Trigonal ScAu2FeO4 from first principles

ScAu2FeO4 was derived from ScAu2CrO4 (P-3m1; itself made from AuCrO2 by substitution) by replacing Cr by Fe.

The geometry is from PBE (VASP, 520 eV cutoff) under symmetry constraints. Single-point runs followed with r2SCAN (VASP). Values from the machine-learned potential MACE-MPA-0 follow a separate relaxation.

Computing times, on virtual CPUs of a shared server
Method | k-points | Work | Runs | Total CPU time
PBE (VASP) | 13×13×3 | 4 cells of 8 atoms, relaxed | 43 | 4 h
r2SCAN (VASP) | 13×13×3 | 4 cells of 8 atoms, fixed geometry | 20 | 5.8 h
MACE-MPA-0 | n/a | 4 cells of 8 atoms, relaxed, some with phonons and elastic constants | 125 | 1.1 min
This crystal was computed as one of a series. A total includes any relaxation, mostly from another method's geometry, and further runs for band edges, spin states, other properties or references, whose cells and meshes can differ.

The density of states is a broadened average over interpolated bands, and can be 20% or more from the value at the Fermi level itself. Bulk ScAu2FeO4 was computed with parallel spins. At its relaxed geometry under PBE, the lower of two antiparallel starts ends about 115 meV per magnetic atom lower, so the moment, gap and stability given are not the ground state's.

{"space_group": "P-3m1 (No. 164)", "abc_angstrom": [3.181, 3.181, 12.319], "angles": [90, 90, 120], "sites": [["O", "2d", 0.3333, 0.6667, 0.4186], ["O", "2d", 0.3333, 0.6667, 0.0847], ["Sc", "1a", 0, 0, 0], ["Fe", "1b", 0, 0, 0.5], ["Au", "2d", 0.3333, 0.6667, 0.2531]]}

At 0 K, MACE-MPA-0 finds no imaginary vibration in a supercell of 32 atoms.

Property | Method and value
Band gap (eV) | PBE gives 0.00, r2SCAN gives 0.11
Formation energy (eV/atom) | PBE gives −1.467
Spin moment per atom (μB) | PBE gives 0.61, r2SCAN gives 0.63
Volume per atom (Å³) | PBE gives 13.50, MACE-MPA-0 gives 13.62
Bulk modulus (GPa) | MACE-MPA-0 gives 130
Density of states at E_F (states/eV per atom) | PBE gives 0.41

It has no band gap in PBE, and the states at the Fermi level are mainly Fe d and Au d.